Relaxed structures: GaAlPAs

In GaAlPAs, every P atom was replaced by N or Sb. Each began in the structure of GaAlPAs, and the atoms and the lattice relaxed within its symmetry.

GaAlPAs (Pmm2), relaxed in PBEsol+D3(BJ) (GPAW):
{"group": "Pmm2", "cell": {"a": 3.914, "b": 3.917, "c": 5.531}, "sites": [["Al", "1a", 0, 0, 0.0089], ["As", "1b", 0, 0.5, 0.7513], ["Ga", "1d", 0.5, 0.5, 0.4917], ["P", "1c", 0.5, 0, 0.248]]}

GaAlPAs (Pmm2), relaxed in LDA (SIESTA):
{"group": "Pmm2", "cell": {"a": 3.914, "b": 3.917, "c": 5.534}, "sites": [["Al", "1a", 0, 0, 0.9912], ["As", "1c", 0.5, 0, 0.2494], ["Ga", "1d", 0.5, 0.5, 0.5086], ["P", "1b", 0, 0.5, 0.7508]]}

GaAlNAs (Pmm2), relaxed in LDA (SIESTA):
{"group": "Pmm2", "cell": {"a": 3.499, "b": 3.6, "c": 5.018}, "sites": [["Al", "1a", 0, 0, 0.0628], ["As", "1b", 0, 0.5, 0.7565], ["Ga", "1d", 0.5, 0.5, 0.4434], ["N", "1c", 0.5, 0, 0.2373]]}

GaAlSbAs (Pmm2), relaxed in PBEsol+D3(BJ) (GPAW):
{"group": "Pmm2", "cell": {"a": 4.14, "b": 4.142, "c": 5.852}, "sites": [["Al", "1a", 0, 0, 0.0189], ["As", "1c", 0.5, 0, 0.2487], ["Ga", "1d", 0.5, 0.5, 0.4832], ["Sb", "1b", 0, 0.5, 0.7492]]}
